Monoclinic Ge4InBiSb2Te10 from first principles

Ge4InBiSb2Te10 was modelled from Ge2BiSbTe5 (Cm; itself made from Ge2Sb2Te5 by substitution) by replacing 50% of the Bi by In in an ordered pattern.

The geometry is from PBE (Quantum ESPRESSO, 50 Ry cutoff) under symmetry constraints. Single-point runs followed with the hybrid PBE0@PBE (GPAW). Values from the machine-learned potential MACE-MPA-0 follow a separate relaxation.

Computing times, on virtual CPUs of a shared server
Method | k-points | One run
PBE (Quantum ESPRESSO) | 4×2×2 | 2.8 min on 16 CPUs
r2SCAN (VASP) | 4×2×2 | not given
PBE0@PBE (GPAW) | 2×1×1 | not given
MACE-MPA-0 | n/a | under 1 s on 1 CPU
One run is the wall time to compute the 18-atom cell from scratch, at fixed geometry with those k-points, plus any analysis of its bands, orbitals and charges, which differs between methods.

A machine-learned potential finds that this structure, once disturbed, distorts and gains at least 5 meV per atom. The PBE0@PBE k-mesh misses a band edge, which was reached by a step of 0.40 eV along the PBE bands. Spin-orbit coupling is left out of the properties listed below, though the crystal holds Bi and Te.

The crystal is monoclinic (Pm). Its primitive cell in fractional coordinates:
a, b, c = 6.13, 9.815, 9.89 Å; α, β, γ = 92.83°, 90°, 90°
Ge 0 0.5155 0.4814
Ge 0.5 0.0239 0.9995
Ge 0 0.7121 0.0798
Ge 0.5 0.2158 0.5757
Sb 0 0.8919 0.6701
Sb 0.5 0.3973 0.1827
Te 0 0.5929 0.8156
Te 0.5 0.097 0.3114
Te 0 0.7778 0.4011
Te 0.5 0.2809 0.9079
Te 0 0.9854 0.0179
Te 0.5 0.4861 0.5103
Te 0 0.1765 0.5861
Te 0.5 0.6907 0.1182
Te 0 0.4073 0.2142
Te 0.5 0.9101 0.7277
In 0 0.1207 0.2894
Bi 0.5 0.6182 0.8109

Property | Method and value
Band gap (eV) | PBE gives 0.11, PBE0@PBE gives 1.14
Formation energy (eV/atom) | PBE gives −0.088, MACE-MPA-0 gives −0.129
Volume per atom (Å³) | PBE gives 33.02, MACE-MPA-0 gives 32.59

At 0 K, MACE-MPA-0 finds it unstable, with imaginary vibration at the zone centre (down to 75i cm⁻¹).